Relaxed structures: WSnS4

In WSnS4, every S atom was replaced by Se or Te. Each began in the structure of WSnS4, and the atoms and the lattice relaxed within its symmetry.

WSnS4 (P3m1), unstable to distortion according to a learned potential, relaxed in r2SCAN+rVV10 (our DFT code):
{"group": "P3m1", "cell": {"a": 3.465, "c": 11.915}, "sites": [["S", "1a", 0, 0, 0.7449], ["S", "1b", "1/3", "2/3", 0.5064], ["S", "1b", "1/3", "2/3", 0.9958], ["S", "1c", "2/3", "1/3", 0.2528], ["Sn", "1a", 0, 0, 0.1244], ["W", "1c", "2/3", "1/3", 0.6258]]}

WSnSe4 (P3m1), unstable to distortion according to a learned potential, relaxed in r2SCAN+rVV10 (our DFT code):
{"group": "P3m1", "cell": {"a": 3.617, "c": 12.527}, "sites": [["Se", "1a", 0, 0, 0.7469], ["Se", "1b", "1/3", "2/3", 0.5042], ["Se", "1b", "1/3", "2/3", 0.9932], ["Se", "1c", "2/3", "1/3", 0.2555], ["Sn", "1a", 0, 0, 0.1244], ["W", "1c", "2/3", "1/3", 0.6257]]}

WSnSe4 (P3m1), unstable to distortion according to a learned potential, relaxed in rVV10 (VASP):
{"group": "P3m1", "cell": {"a": 3.7, "c": 12.487}, "sites": [["Se", "1a", 0, 0, 0.7499], ["Se", "1b", "1/3", "2/3", 0.5025], ["Se", "1b", "1/3", "2/3", 0.9885], ["Se", "1c", "2/3", "1/3", 0.2589], ["Sn", "1a", 0, 0, 0.1239], ["W", "1c", "2/3", "1/3", 0.6264]]}

WSnTe4 (P3m1), unstable to distortion according to a learned potential, relaxed in r2SCAN+rVV10 (our DFT code):
{"group": "P3m1", "cell": {"a": 3.856, "c": 13.704}, "sites": [["Sn", "1a", 0, 0, 0.1242], ["Te", "1a", 0, 0, 0.7469], ["Te", "1b", "1/3", "2/3", 0.5048], ["Te", "1b", "1/3", "2/3", 0.989], ["Te", "1c", "2/3", "1/3", 0.2591], ["W", "1c", "2/3", "1/3", 0.626]]}

WSnTe4 (P3m1), unstable to distortion according to a learned potential, relaxed in rVV10 (VASP):
{"group": "P3m1", "cell": {"a": 3.842, "c": 14.198}, "sites": [["Sn", "1a", 0, 0, 0.124], ["Te", "1a", 0, 0, 0.7482], ["Te", "1b", "1/3", "2/3", 0.504], ["Te", "1b", "1/3", "2/3", 0.9772], ["Te", "1c", "2/3", "1/3", 0.2703], ["W", "1c", "2/3", "1/3", 0.6263]]}

WSnSe4 (P3m1), held on the lattice of WSnS4, relaxed in r2SCAN+rVV10 (our DFT code):
{"group": "P3m1", "cell": {"a": 3.465, "c": 11.917}, "sites": [["Se", "1a", 0, 0, 0.7576], ["Se", "1b", "1/3", "2/3", 0.4934], ["Se", "1b", "1/3", "2/3", 0.9837], ["Se", "1c", "2/3", "1/3", 0.2649], ["Sn", "1a", 0, 0, 0.1245], ["W", "1c", "2/3", "1/3", 0.6258]]}

WSnSe4 (P3m1), held on the lattice of WSnS4, relaxed in rVV10 (VASP):
{"group": "P3m1", "cell": {"a": 3.529, "c": 11.821}, "sites": [["Se", "1a", 0, 0, 0.7611], ["Se", "1b", "1/3", "2/3", 0.4903], ["Se", "1b", "1/3", "2/3", 0.9787], ["Se", "1c", "2/3", "1/3", 0.2692], ["Sn", "1a", 0, 0, 0.1243], ["W", "1c", "2/3", "1/3", 0.6263]]}
